Crystal record: W2SnP (P4mm)

This crystal was built from W2SiP (P4mm) by replacing Si by Sn.

The geometry is from r2SCAN (our DFT code, 500 eV cutoff) under symmetry constraints. Single-point runs followed with all-electron PBEsol+SOC (FLEUR). Values from the hybrid HSE06 (our DFT code) and PBEsol (our DFT code) follow a separate relaxation.

Computing times, on virtual CPUs of a shared AMD EPYC server
Method | k-points | One run
r2SCAN (our DFT code) | 11×11×6 | 32 s on 1 CPU
r2SCAN (VASP) | 11×11×6 | not given
PBEsol (our DFT code) | 11×11×6 | 24 s on 1 CPU
PBEsol+SOC (FLEUR) | 11×11×6 | not given
r2SCAN+rVV10 (VASP) | 11×11×6 | not given
HSE06 (our DFT code) | 9×9×5 | 38 s on 2 CPUs
HSEsol (our DFT code) | 9×9×5 | 39 s on 2 CPUs
RPA@r2SCAN (VASP) | n/a | not given
One run is the wall time to compute the 4-atom cell from scratch, at fixed geometry with those k-points, plus any analysis of its bands, orbitals and charges, which differs between methods. The RPA's time for a cell covers about twenty starts of its program, on the primitive cell and several k-meshes, which count as one run.

The formation energy's elemental references include orthorhombic P. The Fermi velocity is from interpolated bands, which at times puts it 10 to 20% too low. HSE06 tends to make a metal's bands too wide and its moments too large, so a GGA is often nearer to measurement. The density of states is a broadened average over interpolated bands, and can be 20% or more from the value at the Fermi level itself.

The crystal is tetragonal (P4mm). Its primitive cell in extended XYZ format, in Å:
4
Lattice="3.2291 0 0 0 3.2291 0 0 0 6.3655" pbc="T T T"
Sn 0 0 3.412
P 1.615 1.615 5.471
W 0 0 0.015
W 1.615 1.615 1.716

Property | r2SCAN | HSE06 | PBEsol | PBEsol+SOC
Formation energy (eV/atom) | 0.103 | 0.087 | −0.020 | n/a
Volume per atom (Å³) | 16.59 | 16.36 | 16.28 | n/a
Bulk modulus (GPa) | n/a | 181 | 176 | n/a
Density of states at E_F (states/eV per atom) | 0.52 | 0.42 | 0.51 | 0.56
Shear modulus (GPa) | n/a | 122 | 117 | n/a
Debye temperature from elasticity (K) | n/a | 396 | 388 | n/a
Highest phonon at Γ (cm⁻¹) | 335 | 350 | 344 | n/a
Mean Fermi velocity (10⁵ m/s) | 4.0 | 5.0 | 4.2 | 3.5

It has no band gap in r2SCAN, and the states at the Fermi level are mainly W d. It has none in HSE06 or HSEsol either.

At 0 K, r2SCAN finds no imaginary vibration at the zone centre. In r2SCAN it is unstable against its elements. The RPA's numerical error is about 5 meV per atom in a crystal with a clear gap and 15 in one without, or at times three times that, so it doesn't resolve smaller differences. In RPA@r2SCAN (VASP), at the r2SCAN geometry, this crystal's formation energy from the elements is 0.040 eV/atom.